Relaxed structures: Co2Ni3Si10

The amount of Ge in Co2Ni3Si10 was varied, by putting it in place of one Si atom (site 1 of 3) in cells of 60, 30 and 15 atoms. In each cell the atoms and the lattice relaxed.

Co2Ni3Si10 (I4/mmm), relaxed in r2SCAN:
{"group": "I4/mmm", "cell": {"a": 3.771, "c": 26.757}, "sites": [["Co", "4e", 0, 0, 0.3999], ["Ni", "2a", 0, 0, 0], ["Ni", "4e", 0, 0, 0.2006], ["Si", "4d", 0, 0.5, 0.25], ["Si", "8g", 0, 0.5, 0.0507], ["Si", "8g", 0, 0.5, 0.1487]]}

Ge substituting for Si (site 1 of 3) in Co2Ni3Si10 (I4/mmm), 2.5% Ge, relaxed in r2SCAN:
60
Lattice="-7.549 -0.0012 0.0075 0.0012 7.5506 -0.0079 1.9008 1.9018 -13.4009" pbc="T T T"
Ge -1.878 3.791 -12.057
Si -3.776 1.88 -12.035
Si 0.031 1.881 -12.039
Si -5.653 3.79 -12.036
Si -3.776 5.688 -12.039
Si 0.032 5.688 -12.043
Si -5.652 7.565 -12.039
Si -1.878 7.566 -12.04
Co -3.786 3.785 -10.693
Co 0.033 3.786 -10.696
Co -3.765 7.56 -10.71
Co 0.012 7.561 -10.714
Si -3.77 1.898 -9.405
Si 0.008 1.899 -9.408
Si -5.649 3.781 -9.396
Si -1.875 3.781 -9.386
Si -3.769 5.675 -9.408
Si 0.009 5.676 -9.411
Si -5.649 7.556 -9.408
Si -1.875 7.557 -9.414
Ni -5.654 1.891 -8.012
Ni -1.88 1.891 -8.017
Ni -5.653 5.673 -8.015
Ni -1.879 5.674 -8.02
Si -3.766 1.89 -6.694
Si 0.009 1.891 -6.699
Si -5.656 3.783 -6.697
Si -1.882 3.783 -6.699
Si -3.765 5.669 -6.697
Si 0.01 5.669 -6.701
Si -5.656 7.559 -6.695
Si -1.882 7.56 -6.699
Ni -3.768 3.78 -5.375
Ni 0.007 3.78 -5.381
Ni -3.767 7.557 -5.375
Ni 0.007 7.558 -5.381
Si -3.772 1.895 -3.986
Si 0.002 1.896 -3.988
Si -5.656 3.775 -3.986
Si -1.878 3.776 -3.989
Si -3.772 5.669 -3.991
Si 0.002 5.67 -3.997
Si -5.655 7.552 -3.988
Si -1.878 7.553 -3.992
Co -5.66 1.891 -2.682
Co -1.882 1.891 -2.686
Co -5.661 5.665 -2.693
Co -1.88 5.666 -2.697
Si -3.769 1.886 -1.381
Si 0.005 1.887 -1.361
Si -5.665 3.782 -1.363
Si -1.886 3.783 -1.367
Si -3.769 5.661 -1.381
Si 0.005 5.662 -1.372
Si -5.664 7.551 -1.367
Si -1.885 7.552 -1.371
Ni -3.774 3.806 -0.025
Ni 0.001 3.778 -0.01
Ni -3.773 7.519 -0.029
Ni 0.001 7.548 -0.013

Ge substituting for Si (site 1 of 3) in Co2Ni3Si10 (I4/mmm), 2.5% Ge, relaxed in PBEsol:
60
Lattice="-7.5619 -0.0032 0.0067 0.0032 7.5608 -0.0059 1.9032 1.9016 -13.3671" pbc="T T T"
Si -3.783 1.88 -12.007
Si 0.029 1.882 -12.01
Si -5.662 3.79 -12.006
Ge -1.881 3.791 -12.027
Si -3.781 5.691 -12.01
Si 0.031 5.693 -12.013
Si -5.66 7.57 -12.008
Si -1.88 7.572 -12.009
Co -3.794 3.787 -10.666
Co 0.034 3.788 -10.669
Co -3.77 7.567 -10.683
Co 0.013 7.569 -10.686
Si -3.777 1.897 -9.38
Si 0.008 1.898 -9.383
Si -5.659 3.783 -9.372
Si -1.878 3.784 -9.363
Si -3.775 5.679 -9.383
Si 0.01 5.681 -9.386
Si -5.658 7.563 -9.383
Si -1.877 7.565 -9.389
Ni -5.664 1.89 -7.993
Ni -1.884 1.891 -7.998
Ni -5.662 5.678 -7.994
Ni -1.882 5.68 -8
Si -3.772 1.89 -6.678
Si 0.009 1.892 -6.682
Si -5.666 3.785 -6.679
Si -1.885 3.786 -6.681
Si -3.771 5.674 -6.679
Si 0.01 5.676 -6.683
Si -5.664 7.566 -6.676
Si -1.884 7.568 -6.68
Ni -3.774 3.782 -5.359
Ni 0.007 3.783 -5.365
Ni -3.772 7.565 -5.358
Ni 0.008 7.567 -5.363
Si -3.779 1.895 -3.976
Si 0.002 1.897 -3.978
Si -5.665 3.778 -3.977
Si -1.881 3.78 -3.979
Si -3.777 5.674 -3.98
Si 0.004 5.676 -3.986
Si -5.663 7.561 -3.978
Si -1.88 7.562 -3.981
Co -5.67 1.891 -2.675
Co -1.885 1.893 -2.678
Co -5.67 5.67 -2.686
Co -1.882 5.672 -2.689
Si -3.776 1.888 -1.377
Si 0.005 1.889 -1.357
Si -5.673 3.785 -1.359
Si -1.888 3.787 -1.362
Si -3.774 5.668 -1.378
Si 0.007 5.669 -1.367
Si -5.671 7.559 -1.362
Si -1.886 7.561 -1.365
Ni -3.779 3.811 -0.026
Ni 0.002 3.783 -0.01
Ni -3.778 7.527 -0.029
Ni 0.003 7.559 -0.013

Ge substituting for Si (site 1 of 3) in Co2Ni3Si10 (I4/mmm), 5% Ge, relaxed in r2SCAN:
30
Lattice="-3.7842 3.7854 0 -3.7857 -3.7869 0 -1.8928 -1.8935 13.3733" pbc="T T T"
Ge -3.785 1.892 1.342
Si -3.785 -1.894 1.362
Si -5.677 -0.001 1.36
Si -1.892 0 1.36
Co -5.657 -1.894 2.709
Co -1.914 -1.893 2.709
Si -3.785 -1.894 3.994
Si -5.677 -0.001 3.989
Si -1.892 0 3.989
Si -3.785 1.892 4.011
Ni -3.785 -3.786 5.38
Ni -3.785 -0.002 5.38
Si -5.678 -3.787 6.693
Si -7.57 -1.895 6.695
Si -3.785 -1.894 6.692
Si -5.677 -0.001 6.693
Ni -5.678 -1.895 8.01
Ni -1.893 -1.893 8.01
Si -5.678 -3.787 9.392
Si -7.57 -1.895 9.393
Si -3.785 -1.894 9.392
Si -5.677 -0.001 9.387
Co -7.569 -0.002 10.68
Co -3.786 -0.001 10.68
Si -5.678 -3.787 11.995
Si -7.57 -1.895 12.003
Si -3.785 -1.894 12.003
Si -5.677 -0.001 11.985
Ni -5.678 -5.651 13.344
Ni -5.678 -1.923 13.344

Ge substituting for Si (site 1 of 3) in Co2Ni3Si10 (I4/mmm), 5% Ge, relaxed in PBEsol:
30
Lattice="-3.7881 3.7902 0 -3.7897 -3.7918 0 -1.8948 -1.8959 13.3533" pbc="T T T"
Ge -3.789 1.895 1.339
Si -3.789 -1.896 1.358
Si -5.683 -0.001 1.357
Si -1.894 0 1.357
Co -5.661 -1.897 2.705
Co -1.917 -1.896 2.705
Si -3.789 -1.896 3.99
Si -5.683 -0.001 3.983
Si -1.894 0 3.983
Si -3.789 1.895 4.004
Ni -3.789 -3.791 5.371
Ni -3.789 -0.001 5.371
Si -5.684 -3.792 6.683
Si -7.578 -1.897 6.684
Si -3.789 -1.896 6.682
Si -5.683 -0.001 6.683
Ni -5.683 -1.898 7.999
Ni -1.895 -1.895 7.999
Si -5.684 -3.792 9.377
Si -7.578 -1.897 9.379
Si -3.789 -1.896 9.378
Si -5.683 -0.001 9.372
Co -7.577 -0.001 10.664
Co -3.79 -0.001 10.664
Si -5.684 -3.792 11.978
Si -7.578 -1.897 11.986
Si -3.789 -1.896 11.986
Si -5.683 -0.001 11.969
Ni -5.684 -5.658 13.322
Ni -5.684 -1.927 13.322

Ge substituting for Si (site 1 of 3) in Co2Ni3Si10 (I4/mmm), 10% Ge, relaxed in r2SCAN:
15
Lattice="0 -3.7949 0 -3.7929 0 0 1.8964 -1.8974 -13.4398" pbc="T T T"
Ge -1.896 -3.795 -12.086
Si 0 -1.897 -12.069
Co 0 -3.795 -10.681
Si -1.896 -3.795 -9.385
Si 0 -1.897 -9.411
Ni -1.896 -1.897 -8.014
Si -1.896 -3.795 -6.706
Si 0 -1.897 -6.707
Ni 0 -3.795 -5.391
Si -1.896 -3.795 -4.009
Si 0 -1.897 -4.015
Co -1.896 -1.897 -2.72
Si -1.896 -3.795 -1.394
Si 0 -1.897 -1.419
Ni 0 -3.795 -0.07

Ge substituting for Si (site 1 of 3) in Co2Ni3Si10 (I4/mmm), 10% Ge, relaxed in PBEsol:
15
Lattice="0 -3.7996 0 -3.7981 0 0 1.899 -1.8998 -13.4201" pbc="T T T"
Ge -1.899 -3.8 -12.068
Si 0 -1.9 -12.052
Co 0 -3.8 -10.664
Si -1.899 -3.8 -9.374
Si 0 -1.9 -9.398
Ni -1.899 -1.9 -8.005
Si -1.899 -3.8 -6.696
Si 0 -1.9 -6.697
Ni 0 -3.8 -5.381
Si -1.899 -3.8 -4.003
Si 0 -1.9 -4.009
Co -1.899 -1.9 -2.716
Si -1.899 -3.8 -1.391
Si 0 -1.9 -1.415
Ni 0 -3.8 -0.072
